Relaxed structures: Zn

Films of Zn with (10-10) faces were cut to different thicknesses. Each has the bulk's composition, and bare surfaces. The in-plane lattice was held at the bulk's, and all atoms relaxed.

The (10-10) surface of Zn (P63/mmc), 6.9 Å film, relaxed in PBE (Quantum ESPRESSO):
6
Lattice="2.6558 0 0 0 4.9044 0 0 0 18.3824" pbc="T T F"
Zn 0 1.226 6.717
Zn 1.328 3.678 6.717
Zn 1.328 1.226 9.191
Zn 0 3.678 9.191
Zn 0 1.226 11.665
Zn 1.328 3.678 11.665

The (10-10) surface of Zn (P63/mmc), 9.2 Å film, relaxed in PBE (Quantum ESPRESSO):
8
Lattice="2.6558 0 0 0 4.9044 0 0 0 20.6891" pbc="T T F"
Zn 0 1.226 6.649
Zn 1.328 3.678 6.649
Zn 1.328 1.226 9.129
Zn 0 3.678 9.129
Zn 0 1.226 11.56
Zn 1.328 3.678 11.56
Zn 1.328 1.226 14.04
Zn 0 3.678 14.04

The (10-10) surface of Zn (P63/mmc), 11.5 Å film, relaxed in PBE (Quantum ESPRESSO):
10
Lattice="2.6558 0 0 0 4.9044 0 0 0 22.9958" pbc="T T F"
Zn 0 1.226 6.644
Zn 1.328 3.678 6.644
Zn 1.328 1.226 9.1
Zn 0 3.678 9.1
Zn 0 1.226 11.498
Zn 1.328 3.678 11.498
Zn 1.328 1.226 13.896
Zn 0 3.678 13.896
Zn 0 1.226 16.352
Zn 1.328 3.678 16.352

The (10-10) surface of Zn (P63/mmc), 13.8 Å film, relaxed in PBE (Quantum ESPRESSO):
12
Lattice="2.6558 0 0 0 4.9044 0 0 0 25.3025" pbc="T T F"
Zn 0 1.226 6.632
Zn 1.328 3.678 6.632
Zn 1.328 1.226 9.081
Zn 0 3.678 9.081
Zn 0 1.226 11.465
Zn 1.328 3.678 11.465
Zn 1.328 1.226 13.837
Zn 0 3.678 13.837
Zn 0 1.226 16.222
Zn 1.328 3.678 16.222
Zn 1.328 1.226 18.671
Zn 0 3.678 18.671
